Relaxed structures: ZrRh3Zn2

Films of ZrRh3Zn2 with (10-10) faces were cut to different thicknesses. Each has the bulk's composition, and bare surfaces. Indices refer to the conventional cell of the ordered crystal (P-3m1). On the cubic axes of the simpler crystal in which Zn and Zr aren't told apart, (10-10) is of the type {211}. The in-plane lattice was held at the bulk's, and all atoms relaxed.

ZrRh3Zn2 (P-3m1), relaxed in PBEsol:
{"group": "P-3m1", "cell": {"a": 4.345, "c": 10.595}, "sites": [["Rh", "2c", 0, 0, 0.2586], ["Rh", "2d", "1/3", "2/3", 0.4213], ["Rh", "2d", "1/3", "2/3", 0.9169], ["Zn", "1a", 0, 0, 0], ["Zn", "1b", 0, 0, 0.5], ["Zn", "2d", "1/3", "2/3", 0.6625], ["Zr", "2d", "1/3", "2/3", 0.1729]]}

The (10-10) surface of ZrRh3Zn2 (P-3m1), 3.8 Å film, relaxed in r2SCAN:
12
Lattice="4.3692 0 0 0 10.6516 0 0 0 15.5086" pbc="T T F"
Zn 0 7.072 6.325
Zr 0 1.824 6.47
Rh 0 9.571 6.759
Rh 0 4.329 6.851
Rh 2.185 2.669 7.703
Zn 2.185 0 7.754
Zn 2.185 5.326 7.754
Rh 2.185 7.983 7.806
Rh 0 1.08 8.749
Rh 0 6.323 8.658
Zr 0 8.827 9.038
Zn 0 3.58 9.184

The (10-10) surface of ZrRh3Zn2 (P-3m1), 3.8 Å film, relaxed in PBEsol:
12
Lattice="4.345 0 0 0 10.5945 0 0 0 15.5086" pbc="T T F"
Zn 0 7.023 6.317
Zr 0 1.802 6.461
Rh 0 9.516 6.771
Rh 0 4.297 6.862
Rh 2.173 2.653 7.699
Zn 2.173 0 7.754
Zn 2.173 5.297 7.754
Rh 2.173 7.942 7.81
Rh 0 6.298 8.647
Rh 0 1.079 8.738
Zr 0 8.792 9.047
Zn 0 3.571 9.192

The (10-10) surface of ZrRh3Zn2 (P-3m1), 7.5 Å film, relaxed in r2SCAN:
24
Lattice="4.3692 0 0 0 10.6516 0 0 0 19.2715" pbc="T T F"
Zr 0 1.772 6.547
Zn 0 6.986 6.564
Rh 0 9.672 6.605
Rh 0 4.271 6.786
Rh 2.185 7.914 7.648
Zn 2.185 10.612 7.618
Rh 2.185 2.678 7.733
Zn 2.185 5.331 7.717
Rh 0 0.874 8.955
Rh 0 6.124 9.012
Zr 0 8.804 8.966
Zn 0 3.54 9.172
Zn 2.185 7.111 10.1
Zr 2.185 1.848 10.306
Rh 2.185 4.528 10.26
Rh 2.185 9.778 10.317
Rh 0 7.974 11.539
Rh 0 2.738 11.623
Zn 0 5.321 11.555
Zn 0 0.04 11.654
Rh 2.185 6.381 12.485
Rh 2.185 0.98 12.667
Zn 2.185 3.665 12.707
Zr 2.185 8.88 12.725

The (10-10) surface of ZrRh3Zn2 (P-3m1), 7.5 Å film, relaxed in PBEsol:
24
Lattice="4.345 0 0 0 10.5945 0 0 0 19.2715" pbc="T T F"
Zr 0 1.745 6.557
Zn 0 6.941 6.571
Rh 0 9.615 6.62
Rh 0 4.241 6.818
Rh 2.173 7.887 7.645
Zn 2.173 10.561 7.632
Rh 2.173 2.665 7.744
Zn 2.173 5.309 7.716
Rh 0 0.863 8.958
Rh 0 6.083 9.016
Zr 0 8.75 8.971
Zn 0 3.506 9.188
Zn 2.173 7.088 10.084
Zr 2.173 1.844 10.301
Rh 2.173 4.512 10.255
Rh 2.173 9.731 10.314
Rh 0 7.93 11.528
Zn 0 0.034 11.64
Rh 0 2.708 11.627
Zn 0 5.285 11.555
Rh 2.173 6.354 12.453
Rh 2.173 0.98 12.652
Zn 2.173 3.654 12.7
Zr 2.173 8.849 12.715

The (10-10) surface of ZrRh3Zn2 (P-3m1), 11.3 Å film, relaxed in r2SCAN:
36
Lattice="4.3692 0 0 0 10.6516 0 0 0 23.0344" pbc="T T F"
Zr 0 1.805 6.513
Zn 0 6.994 6.569
Rh 0 9.722 6.591
Rh 0 4.337 6.766
Zn 2.185 10.63 7.584
Rh 2.185 2.7 7.702
Zn 2.185 5.345 7.745
Rh 2.185 7.92 7.67
Rh 0 0.902 8.936
Zr 0 8.809 8.942
Rh 0 6.138 9.041
Zn 0 3.558 9.116
Zn 2.185 7.07 10.197
Rh 2.185 9.779 10.242
Zr 2.185 1.826 10.267
Rh 2.185 4.481 10.305
Zn 0 0 11.517
Zn 0 5.326 11.517
Rh 0 7.922 11.481
Rh 0 2.73 11.554
Rh 2.185 6.171 12.73
Rh 2.185 0.873 12.792
Zn 2.185 3.582 12.838
Zr 2.185 8.826 12.767
Zn 0 7.094 13.918
Rh 0 4.514 13.994
Zr 0 1.843 14.093
Rh 0 9.749 14.098
Zn 2.185 5.307 15.289
Rh 2.185 7.951 15.332
Rh 2.185 2.732 15.365
Zn 2.185 0.021 15.451
Rh 0 6.315 16.268
Rh 0 0.93 16.443
Zn 0 3.657 16.466
Zr 0 8.846 16.521

The (10-10) surface of ZrRh3Zn2 (P-3m1), 11.3 Å film, relaxed in PBEsol:
36
Lattice="4.345 0 0 0 10.5945 0 0 0 23.0344" pbc="T T F"
Zr 0 1.778 6.533
Zn 0 6.954 6.584
Rh 0 9.66 6.615
Rh 0 4.302 6.803
Zn 2.173 10.578 7.605
Rh 2.173 2.686 7.724
Rh 2.173 7.893 7.682
Zn 2.173 5.322 7.755
Rh 0 0.891 8.95
Rh 0 6.097 9.049
Zr 0 8.756 8.955
Zn 0 3.524 9.137
Zn 2.173 7.039 10.198
Rh 2.173 9.728 10.249
Zr 2.173 1.814 10.274
Rh 2.173 4.458 10.312
Zn 0 0 11.517
Zn 0 5.297 11.517
Rh 0 7.88 11.474
Rh 0 2.715 11.56
Rh 2.173 6.137 12.723
Rh 2.173 0.866 12.785
Zn 2.173 3.556 12.837
Zr 2.173 8.78 12.761
Zn 0 7.07 13.898
Rh 0 4.498 13.986
Zr 0 1.838 14.079
Rh 0 9.704 14.085
Zn 2.173 5.272 15.279
Rh 2.173 7.909 15.311
Zn 2.173 0.016 15.43
Rh 2.173 2.701 15.353
Rh 0 6.293 16.232
Rh 0 0.934 16.419
Zn 0 3.641 16.45
Zr 0 8.817 16.502
